Relaxed structures: Sn2Si3Ge5

Biaxial strain was applied to Sn2Si3Ge5 in the (001) plane. Positive strain is tensile. The atoms and the rest of the lattice relaxed, so that the only stress is the imposed one.

Sn2Si3Ge5 (Imm2), relaxed in PBE (VASP):
{"group": "Imm2", "cell": {"a": 4.124, "b": 20.685, "c": 5.819}, "sites": [["Ge", "2a", 0, 0, 0.7334], ["Ge", "4d", 0, 0.1911, 0.7787], ["Ge", "4d", 0, 0.4085, 0.7321], ["Si", "2b", 0, 0.5, 0.9957], ["Si", "4d", 0, 0.0921, 0.9985], ["Sn", "4d", 0, 0.3036, 0.0012]]}

Sn2Si3Ge5 (Imm2), -2% biaxial strain in the (001) plane, relaxed in PBE (VASP):
{"group": "Imm2", "cell": {"a": 4.042, "b": 20.271, "c": 5.91}, "sites": [["Ge", "2b", 0, 0.5, 0.267], ["Ge", "4d", 0, 0.0914, 0.268], ["Ge", "4d", 0, 0.309, 0.2208], ["Si", "2a", 0, 0, 0.0042], ["Si", "4d", 0, 0.4082, 0.0014], ["Sn", "4d", 0, 0.1962, 0.9992]]}

Sn2Si3Ge5 (Imm2), -1% biaxial strain in the (001) plane, relaxed in PBE (VASP):
{"group": "Imm2", "cell": {"a": 4.083, "b": 20.478, "c": 5.864}, "sites": [["Ge", "2b", 0, 0.5, 0.2668], ["Ge", "4d", 0, 0.0914, 0.2679], ["Ge", "4d", 0, 0.309, 0.2211], ["Si", "2a", 0, 0, 0.0043], ["Si", "4d", 0, 0.408, 0.0015], ["Sn", "4d", 0, 0.1963, 0.999]]}

Sn2Si3Ge5 (Imm2), +1% biaxial strain in the (001) plane, relaxed in PBE (VASP):
{"group": "Imm2", "cell": {"a": 4.166, "b": 20.892, "c": 5.775}, "sites": [["Ge", "2b", 0, 0.5, 0.7335], ["Ge", "4d", 0, 0.0915, 0.7321], ["Ge", "4d", 0, 0.3089, 0.7786], ["Si", "2a", 0, 0, 0.9956], ["Si", "4d", 0, 0.4078, 0.9984], ["Sn", "4d", 0, 0.1965, 0.0013]]}

Sn2Si3Ge5 (Imm2), +2% biaxial strain in the (001) plane, relaxed in PBE (VASP):
{"group": "Imm2", "cell": {"a": 4.207, "b": 21.099, "c": 5.731}, "sites": [["Ge", "2b", 0, 0.5, 0.2663], ["Ge", "4d", 0, 0.0915, 0.2679], ["Ge", "4d", 0, 0.3089, 0.2215], ["Si", "2a", 0, 0, 0.0043], ["Si", "4d", 0, 0.4077, 0.0017], ["Sn", "4d", 0, 0.1965, 0.9986]]}

Sn2Si3Ge5 (Imm2), +2% biaxial strain in the (001) plane, other dimensions held, relaxed in PBE (VASP):
{"group": "Imm2", "cell": {"a": 4.207, "b": 21.099, "c": 5.819}, "sites": [["Ge", "2b", 0, 0.5, 0.2662], ["Ge", "4d", 0, 0.0915, 0.2677], ["Ge", "4d", 0, 0.3088, 0.2217], ["Si", "2a", 0, 0, 0.0048], ["Si", "4d", 0, 0.4077, 0.0019], ["Sn", "4d", 0, 0.1965, 0.9982]]}
